Relaxed structures: Sn2S3Se

In Sn2S3Se, one S atom in 18 (site 4 of 6) was replaced by Cl, As or Te. All runs used one cell of 36 atoms, in which the atoms and the lattice relaxed.

Sn2S3Se (P3m1), relaxed in r2SCAN+D3(BJ) (VASP):
{"group": "P3m1", "cell": {"a": 3.7, "c": 24.087}, "sites": [["S", "1a", 0, 0, 0.2548], ["S", "1a", 0, 0, 0.5], ["S", "1a", 0, 0, 0.7447], ["S", "1b", "1/3", "2/3", 0.3749], ["S", "1c", "2/3", "1/3", 0.1304], ["S", "1c", "2/3", "1/3", 0.6201], ["Se", "1a", 0, 0, 0.0032], ["Se", "1b", "1/3", "2/3", 0.8719], ["Sn", "1b", "1/3", "2/3", 0.0701], ["Sn", "1b", "1/3", "2/3", 0.5601], ["Sn", "1c", "2/3", "1/3", 0.3149], ["Sn", "1c", "2/3", "1/3", 0.8051]]}

Sn2S3Se (P3m1), relaxed in rev-vdW-DF2 (VASP):
{"group": "P3m1", "cell": {"a": 3.729, "c": 23.778}, "sites": [["S", "1a", 0, 0, 0.2566], ["S", "1a", 0, 0, 0.5021], ["S", "1a", 0, 0, 0.7473], ["S", "1b", "1/3", "2/3", 0.6237], ["S", "1c", "2/3", "1/3", 0.3785], ["S", "1c", "2/3", "1/3", 0.8678], ["Se", "1a", 0, 0, 0.9988], ["Se", "1b", "1/3", "2/3", 0.1256], ["Sn", "1b", "1/3", "2/3", 0.4402], ["Sn", "1b", "1/3", "2/3", 0.9298], ["Sn", "1c", "2/3", "1/3", 0.1945], ["Sn", "1c", "2/3", "1/3", 0.6854]]}

Cl substituting for S (site 4 of 6) in Sn2S3Se (P3m1), 1 in 18, relaxed in r2SCAN+D3(BJ) (VASP):
{"group": "P31m", "cell": {"a": 6.434, "c": 23.999}, "sites": [["Cl", "1a", 0, 0, 0.3778], ["S", "1a", 0, 0, 0.8688], ["S", "2b", "1/3", "2/3", 0.38], ["S", "2b", "1/3", "2/3", 0.8688], ["S", "3c", 0, 0.3178, 0.5023], ["S", "3c", 0, 0.3331, 0.7452], ["S", "3c", 0, 0.3332, 0.2543], ["S", "3c", 0, 0.6656, 0.625], ["Se", "3c", 0, 0.3333, 0.9962], ["Se", "3c", 0, 0.6662, 0.1269], ["Sn", "1a", 0, 0, 0.1935], ["Sn", "1a", 0, 0, 0.6851], ["Sn", "2b", "1/3", "2/3", 0.1938], ["Sn", "2b", "1/3", "2/3", 0.6854], ["Sn", "3c", 0, 0.6474, 0.4438], ["Sn", "3c", 0, 0.6667, 0.9292]]}

Cl substituting for S (site 4 of 6) in Sn2S3Se (P3m1), 1 in 18, relaxed in rev-vdW-DF2 (VASP):
{"group": "P31m", "cell": {"a": 6.487, "c": 23.648}, "sites": [["Cl", "1a", 0, 0, 0.3763], ["S", "1a", 0, 0, 0.867], ["S", "2b", "1/3", "2/3", 0.3781], ["S", "2b", "1/3", "2/3", 0.867], ["S", "3c", 0, 0.318, 0.5044], ["S", "3c", 0, 0.3329, 0.7472], ["S", "3c", 0, 0.3333, 0.256], ["S", "3c", 0, 0.6649, 0.6232], ["Se", "3c", 0, 0.3333, 0.9984], ["Se", "3c", 0, 0.6659, 0.1244], ["Sn", "1a", 0, 0, 0.1931], ["Sn", "1a", 0, 0, 0.6849], ["Sn", "2b", "1/3", "2/3", 0.1935], ["Sn", "2b", "1/3", "2/3", 0.6856], ["Sn", "3c", 0, 0.6474, 0.444], ["Sn", "3c", 0, 0.6667, 0.9292]]}

As substituting for S (site 4 of 6) in Sn2S3Se (P3m1), 1 in 18, spin-polarized, relaxed in r2SCAN+D3(BJ) (VASP):
{"group": "P31m", "cell": {"a": 6.453, "c": 23.782}, "sites": [["As", "1a", 0, 0, 0.6228], ["S", "1a", 0, 0, 0.1305], ["S", "2b", "1/3", "2/3", 0.1304], ["S", "2b", "1/3", "2/3", 0.6221], ["S", "3c", 0, 0.3331, 0.3762], ["S", "3c", 0, 0.6651, 0.4999], ["S", "3c", 0, 0.6664, 0.2553], ["S", "3c", 0, 0.6701, 0.7423], ["Se", "3c", 0, 0.3358, 0.8706], ["Se", "3c", 0, 0.6668, 0.0024], ["Sn", "1a", 0, 0, 0.3158], ["Sn", "1a", 0, 0, 0.8046], ["Sn", "2b", "1/3", "2/3", 0.316], ["Sn", "2b", "1/3", "2/3", 0.8027], ["Sn", "3c", 0, 0.3333, 0.0698], ["Sn", "3c", 0, 0.3447, 0.5614]]}

As substituting for S (site 4 of 6) in Sn2S3Se (P3m1), 1 in 18, spin-polarized, relaxed in rev-vdW-DF2 (VASP):
{"group": "P31m", "cell": {"a": 6.505, "c": 23.352}, "sites": [["As", "1a", 0, 0, 0.3719], ["S", "1a", 0, 0, 0.8676], ["S", "2b", "1/3", "2/3", 0.3753], ["S", "2b", "1/3", "2/3", 0.8677], ["S", "3c", 0, 0.3276, 0.2614], ["S", "3c", 0, 0.3338, 0.7463], ["S", "3c", 0, 0.3364, 0.5015], ["S", "3c", 0, 0.6669, 0.6212], ["Se", "3c", 0, 0.3332, 0.0004], ["Se", "3c", 0, 0.6631, 0.1281], ["Sn", "1a", 0, 0, 0.1959], ["Sn", "1a", 0, 0, 0.6837], ["Sn", "2b", "1/3", "2/3", 0.1987], ["Sn", "2b", "1/3", "2/3", 0.6834], ["Sn", "3c", 0, 0.6579, 0.4377], ["Sn", "3c", 0, 0.6668, 0.9304]]}

Te substituting for S (site 4 of 6) in Sn2S3Se (P3m1), 1 in 18, relaxed in r2SCAN+D3(BJ) (VASP):
{"group": "P31m", "cell": {"a": 6.441, "c": 24.337}, "sites": [["S", "1a", 0, 0, 0.1307], ["S", "2b", "1/3", "2/3", 0.1307], ["S", "2b", "1/3", "2/3", 0.6138], ["S", "3c", 0, 0.3333, 0.3714], ["S", "3c", 0, 0.6641, 0.7508], ["S", "3c", 0, 0.6666, 0.253], ["S", "3c", 0, 0.6687, 0.4948], ["Se", "3c", 0, 0.3317, 0.8763], ["Se", "3c", 0, 0.6666, 0.0053], ["Sn", "1a", 0, 0, 0.3123], ["Sn", "1a", 0, 0, 0.8098], ["Sn", "2b", "1/3", "2/3", 0.3123], ["Sn", "2b", "1/3", "2/3", 0.8108], ["Sn", "3c", 0, 0.3334, 0.0713], ["Sn", "3c", 0, 0.3412, 0.5543], ["Te", "1a", 0, 0, 0.6299]]}

Te substituting for S (site 4 of 6) in Sn2S3Se (P3m1), 1 in 18, relaxed in rev-vdW-DF2 (VASP):
{"group": "P31m", "cell": {"a": 6.492, "c": 23.999}, "sites": [["S", "1a", 0, 0, 0.1324], ["S", "2b", "1/3", "2/3", 0.1324], ["S", "2b", "1/3", "2/3", 0.6157], ["S", "3c", 0, 0.3333, 0.3733], ["S", "3c", 0, 0.6637, 0.7487], ["S", "3c", 0, 0.6666, 0.2513], ["S", "3c", 0, 0.6686, 0.4931], ["Se", "3c", 0, 0.3314, 0.8783], ["Se", "3c", 0, 0.6665, 0.0031], ["Sn", "1a", 0, 0, 0.3125], ["Sn", "1a", 0, 0, 0.8097], ["Sn", "2b", "1/3", "2/3", 0.3125], ["Sn", "2b", "1/3", "2/3", 0.8108], ["Sn", "3c", 0, 0.3334, 0.0713], ["Sn", "3c", 0, 0.3418, 0.5544], ["Te", "1a", 0, 0, 0.6319]]}
